Relaxed structures: Sr2RuSnO6

In Sr2RuSnO6, every Sr atom was replaced by Ca, Ba or Pb. Each began in the structure of Sr2RuSnO6, and the atoms and the lattice relaxed within its symmetry.

Ca2RuSnO6 (I4/m), spin-polarized, unstable to distortion according to a learned potential, relaxed in PBEsol (VASP):
{"group": "I4/m", "cell": {"a": 5.471, "c": 8.014}, "sites": [["Ca", "4d", 0, 0.5, 0.25], ["O", "4e", 0, 0, 0.2447], ["O", "8h", 0.1715, 0.6796, 0], ["Ru", "2a", 0, 0, 0], ["Sn", "2b", 0, 0, 0.5]]}

Ba2RuSnO6 (Fm-3m), spin-polarized, relaxed in PBEsol (VASP):
{"group": "Fm-3m", "cell": {"a": 8.147}, "sites": [["Ba", "8c", 0.25, 0.25, 0.25], ["O", "24e", 0, 0, 0.2461], ["Ru", "4a", 0, 0, 0], ["Sn", "4b", 0, 0, 0.5]]}

Ca2RuSnO6 (I4/m), held on the lattice of Sr2RuSnO6, spin-polarized, relaxed in PBEsol (VASP):
{"group": "I4/m", "cell": {"a": 5.587, "c": 8.118}, "sites": [["Ca", "4d", 0, 0.5, 0.25], ["O", "4e", 0, 0, 0.2428], ["O", "8h", 0.1738, 0.6814, 0], ["Ru", "2a", 0, 0, 0], ["Sn", "2b", 0, 0, 0.5]]}
